Computed properties of SrTaCl7 (P21/m)

This crystal was derived from SrTaF7 (P21/m) by replacing F by Cl.

Method
r2SCAN: meta-GGA DFT (VASP), gave the structure
r2SCAN0: hybrid DFT (VASP), at the r2SCAN geometry
PBEsol: plane-wave DFT (GPAW), relaxed for itself
TASK: meta-GGA DFT (VASP), at the r2SCAN geometry

Computing times, on virtual CPUs of a shared Intel Xeon server
Method | k-points | One run
r2SCAN (VASP) | 4×3×3 | not given
r2SCAN (GPAW) | 4×3×3 | 12 min on 8 CPUs
PBEsol (GPAW) | 4×3×3 | 3.8 min on 6 CPUs
r2SCAN+rVV10 (VASP) | 4×3×3 | not given
TASK (VASP) | 4×3×3 | not given
r2SCAN0 (VASP) | 2×2×2 | not given
One run is the wall time to compute the 18-atom cell from scratch, at fixed geometry with those k-points, plus any analysis of its bands, orbitals and charges, which differs between methods.

A machine-learned potential finds that this structure, once disturbed, distorts and gains at least 51 meV per atom. r2SCAN0 is a global hybrid on r2SCAN. r2SCAN0 typically makes a semiconductor's gap 0.7 eV too wide. TASK is a meta-GGA for band gaps, whose exchange depends strongly on the kinetic energy density, with LDA correlation.

Structure
The crystal is monoclinic, P21/m (No. 11), with a = 6.076 Å, b = 9.467 Å, c = 8.014 Å, β = 96.1°. Its sites are Cl 2e (0.861, 1/4, 0.015), 2e (0.483, 1/4, 0.500), 2e (0.623, 3/4, 0.103), 4f (0.852, 0.076, 0.342), 4f (0.352, 0.052, 0.192); Sr 2e (0.007, 1/4, 0.634); Ta 2e (0.568, 1/4, 0.191). Sr has 8 Cl at 2.91 to 3.27 Å; Ta has 7 Cl at 2.29 to 2.60 Å.

Properties
Method | Band gap (eV) | Formation energy (eV/atom) | Volume per atom (Å³) | Harmonic-mean hole mass (m_e)
r2SCAN | 2.57 | −1.826 | 25.46 | 1.83
r2SCAN0 | 4.39 | n/a | n/a | n/a
PBEsol | 2.17 | −1.652 | 24.55 | 1.75
TASK | 3.07 | n/a | n/a | n/a

In r2SCAN the gap is indirect; the valence edge is mainly Cl p; the conduction edge is mainly Ta d. The hybrid HSE06 in the program VASP has no result, as its relaxation didn't settle in 28 steps. The machine-learned potential PET-MAD-S 1.6 has no result, as it relaxes the crystal to another structure.